Relaxed structures: Sc6Sb3AsSe2

One point defect at a time was put into Sc6Sb3AsSe2: Se-on-Sc antisite (site 1 of 2); Sc vacancy (site 2 of 2); Sb-on-Se antisite. The perfect cell has 36 atoms. Its lattice was held, and the atoms relaxed.

Sc6Sb3AsSe2 (C2/m), relaxed in PBEsol:
{"group": "C2/m", "cell": {"a": 6.835, "b": 11.83, "c": 6.911, "beta": 109.23}, "sites": [["As", "2d", 0, 0.5, 0.5], ["Sb", "2a", 0, 0, 0], ["Sb", "4g", 0, 0.3309, 0], ["Sc", "4i", 0.2487, 0.5, 0.2656], ["Sc", "8j", 0.2409, 0.3363, 0.7318], ["Se", "4h", 0, 0.166, 0.5]]}

A neutral Se-on-Sc antisite (site 1 of 2) in Sc6Sb3AsSe2 (C2/m), 36-atom cell, relaxed in r2SCAN:
36
Lattice="1.1595 -6.0014 6.5908 1.1595 6.0014 6.5908 -9.2434 0 6.595" pbc="T T T"
Sc -2.349 0 1.747
Se 0.185 0 6.293
Sb -2.653 0 6.531
Sb -9.235 0 6.61
Sc -1.055 -1.893 8.136
Sc -1.055 1.893 8.136
Sc -4.596 -4.049 8.285
Sc -4.596 4.049 8.285
Sc -4.758 0 8.408
Sc -8.039 -1.845 8.574
Sc -8.039 1.845 8.574
Se -0.074 -3.92 9.829
Se -3.423 -1.99 9.798
As -0.043 0 9.826
Se -3.423 1.99 9.798
Se -0.074 3.92 9.829
As -6.885 0 10.037
Sc 1.073 -1.898 11.315
Sc 1.073 1.898 11.315
Sc -2.366 -3.995 11.355
Sc -5.681 -2.002 11.37
Sc -2.273 0 11.398
Sc -5.681 2.002 11.37
Sc -2.366 3.995 11.355
Sb -7.883 -2.447 13.121
Sb -1.148 -2.013 13.135
Sb -4.639 0 13.14
Sb -1.148 2.013 13.135
Sb -7.883 2.447 13.121
Sb -4.655 -3.994 13.2
Sb -4.655 3.994 13.2
Sc -7.097 0 14.741
Se -5.77 -1.947 16.419
As -2.322 0 16.43
Se -5.77 1.947 16.419
Sc -4.564 0 17.998

A neutral Se-on-Sc antisite (site 1 of 2) in Sc6Sb3AsSe2 (C2/m), 36-atom cell, relaxed in PBEsol:
36
Lattice="1.1432 -5.915 6.5254 1.1432 5.915 6.5254 -9.1095 0 6.5288" pbc="T T T"
Sc -2.3 0 1.73
Se 0.061 0 6.22
Sb -5.728 -1.96 6.545
Sb -9.082 0 6.541
Sb -2.661 0 6.454
Sb -5.728 1.96 6.545
Sc -1.043 -1.88 8.085
Sc -1.043 1.88 8.085
Sc -4.532 -3.983 8.211
Sc -4.532 3.983 8.211
Sc -4.725 0 8.389
Sc -7.923 -1.821 8.519
Sc -7.923 1.821 8.519
Se -3.358 -1.953 9.67
As -0.044 0 9.727
Se -3.358 1.953 9.67
Se -0.057 -3.893 9.755
Se -0.057 3.893 9.755
As -6.836 0 10.013
Sc -2.337 -3.9 11.199
Sc -5.567 -1.989 11.224
Sc 1.075 -1.873 11.185
Sc 1.075 1.873 11.185
Sc -5.567 1.989 11.224
Sc -2.337 3.9 11.199
Sc -2.251 0 11.269
Sb -7.735 -2.391 12.986
Sb -1.122 -1.984 12.999
Sb -4.573 0 13.008
Sb -1.122 1.984 12.999
Sb -7.735 2.391 12.986
Sc -6.979 0 14.633
Se -5.686 -1.918 16.249
Se -5.686 1.918 16.249
As -2.277 0 16.255
Sc -4.5 0 17.779

A neutral Sc vacancy (site 2 of 2) in Sc6Sb3AsSe2 (C2/m), 36-atom cell, relaxed in r2SCAN:
35
Lattice="1.1595 -6.0014 6.5908 1.1595 6.0014 6.5908 -9.2434 0 6.595" pbc="T T T"
Sc -2.368 0.009 1.74
Se -1.155 -1.993 3.308
As -4.625 -0.001 3.307
Se -1.158 1.995 3.302
Sc 0.094 -0.013 4.872
Sb -2.322 -3.987 6.586
Sb -2.316 0.018 6.586
Sb 1.161 2.054 6.602
Sb -2.301 3.972 6.604
Sb 1.157 5.978 6.606
Sc -1.104 -1.957 8.301
Sc -8.056 1.984 8.309
Sc -1.125 1.951 8.343
Sc -4.62 4.05 8.32
Sc -4.631 -4.044 8.361
Sc -8.022 -1.948 8.405
Sc -4.704 0.001 8.356
Se -3.39 -2 9.84
As -6.952 0.042 9.88
As 0.005 0.004 9.892
Se -3.464 1.996 9.896
Se -6.926 4.012 9.911
Sc -2.367 -4.014 11.446
Sc 1.132 -1.954 11.426
Sc -5.72 -5.954 11.476
Sc -2.293 -0.031 11.454
Sc -5.798 1.909 11.451
Sc 1.17 1.97 11.458
Sc -2.332 4.048 11.456
Sb -8.007 -2.029 13.135
Sb -4.629 -3.934 13.171
Sb -4.636 -0.052 13.158
Sb -4.629 3.971 13.187
Sc -6.963 -0.016 14.889
Se -5.805 1.93 16.457

A neutral Sc vacancy (site 2 of 2) in Sc6Sb3AsSe2 (C2/m), 36-atom cell, relaxed in PBEsol:
35
Lattice="1.1432 -5.915 6.5254 1.1432 5.915 6.5254 -9.1095 0 6.5288" pbc="T T T"
Sc -2.323 0.005 1.737
Se -1.138 -1.964 3.276
As -4.559 -0.001 3.27
Se -1.14 1.965 3.268
Sc 0.073 -0.009 4.815
Sb -2.288 0.019 6.523
Sb 1.146 2.024 6.54
Sb -2.269 3.919 6.533
Sb 1.143 5.891 6.542
Sc -1.083 -1.937 8.225
Sc -4.575 -3.99 8.281
Sc -7.915 -1.929 8.335
Sc -4.633 0.015 8.275
Sc -7.942 1.949 8.26
Sc -1.114 1.936 8.276
Sc -4.551 3.979 8.26
Se -3.365 -1.971 9.739
As -6.832 0.011 9.814
As 0.005 0.003 9.792
Se -3.415 1.968 9.795
Se -6.823 3.954 9.815
Sc -5.643 -5.881 11.345
Sc -2.323 -3.951 11.31
Sc 1.123 -1.935 11.297
Sc -2.265 -0.028 11.318
Sc -5.706 1.904 11.322
Sc 1.151 1.948 11.331
Sc -2.293 3.98 11.321
Sb -4.584 -3.845 13.015
Sb -7.845 -1.997 12.989
Sb -4.591 -0.088 13.002
Sb -1.149 1.98 13.048
Sb -4.559 3.917 13.059
Sc -6.853 -0.005 14.77
Se -5.704 1.929 16.319

A neutral Sb-on-Se antisite in Sc6Sb3AsSe2 (C2/m), 36-atom cell, relaxed in r2SCAN:
36
Lattice="1.1595 -6.0014 6.5908 1.1595 6.0014 6.5908 -9.2434 0 6.595" pbc="T T T"
Sc -2.36 -0.003 1.736
Se -1.174 -1.981 3.289
As -4.602 -0.013 3.304
Se -1.155 1.993 3.297
Sc 0.059 0.009 4.863
Sb 1.143 -5.977 6.575
Sb -2.308 -3.972 6.592
Sb 1.143 -2.053 6.575
Sb -2.308 -0.004 6.592
Sb 1.156 2.034 6.587
Sb -2.308 3.969 6.592
Sc -4.535 -4.041 8.348
Sc -1.127 -1.96 8.341
Sc -8.09 -1.909 8.312
Sc -4.675 0.009 8.322
Sc -8.06 1.96 8.347
Sc -1.134 1.952 8.333
Sc -4.591 4.041 8.336
Se -3.442 -1.981 9.895
As -6.93 0.017 9.89
As -0.014 -0.013 9.881
Se -3.461 1.993 9.887
Se -6.93 3.99 9.89
Sc -2.323 -4.049 11.442
Sc 1.134 -1.961 11.439
Sc -2.256 -0.003 11.449
Sc -5.8 1.96 11.432
Sc 1.078 1.96 11.427
Sc -2.33 4.042 11.434
Sc -5.77 -1.909 11.468
Sc -5.691 5.953 11.483
Sb -4.613 -3.967 13.189
Sb -4.6 0.024 13.201
Sb -4.599 3.948 13.201
Sc -7.009 -0.048 14.887
Sb -5.77 1.993 16.481

A neutral Sb-on-Se antisite in Sc6Sb3AsSe2 (C2/m), 36-atom cell, relaxed in PBEsol:
36
Lattice="1.1432 -5.915 6.5254 1.1432 5.915 6.5254 -9.1095 0 6.5288" pbc="T T T"
Sc -2.314 -0.002 1.735
Se -1.154 -1.952 3.253
As -4.536 -0.014 3.274
Se -1.137 1.964 3.266
Sc 0.048 0.01 4.8
Sb 1.125 -5.879 6.5
Sb -2.274 -3.919 6.527
Sb 1.124 -2.031 6.501
Sb -2.274 -0.007 6.527
Sb 1.144 2.001 6.525
Sb -2.274 3.918 6.527
Sc -7.987 -1.875 8.234
Sc -4.455 -3.973 8.285
Sc -1.115 -1.944 8.275
Sc -4.597 0.01 8.253
Sc -7.949 1.941 8.282
Sc -1.124 1.933 8.264
Sc -4.53 3.972 8.268
Se -3.394 -1.952 9.8
As -6.829 0.014 9.791
As -0.012 -0.014 9.779
Se -3.412 1.964 9.787
Se -6.829 3.939 9.791
Sc -2.281 -3.982 11.315
Sc -5.671 -1.875 11.348
Sc 1.125 -1.943 11.311
Sc -2.234 -0.002 11.318
Sc -5.71 1.941 11.3
Sc 1.05 1.942 11.294
Sc -2.29 3.971 11.304
Sc -5.609 5.852 11.364
Sb -4.549 -3.914 13.054
Sb -4.531 0.036 13.079
Sb -4.529 3.884 13.078
Sc -6.906 -0.063 14.743
Sb -5.686 1.964 16.316
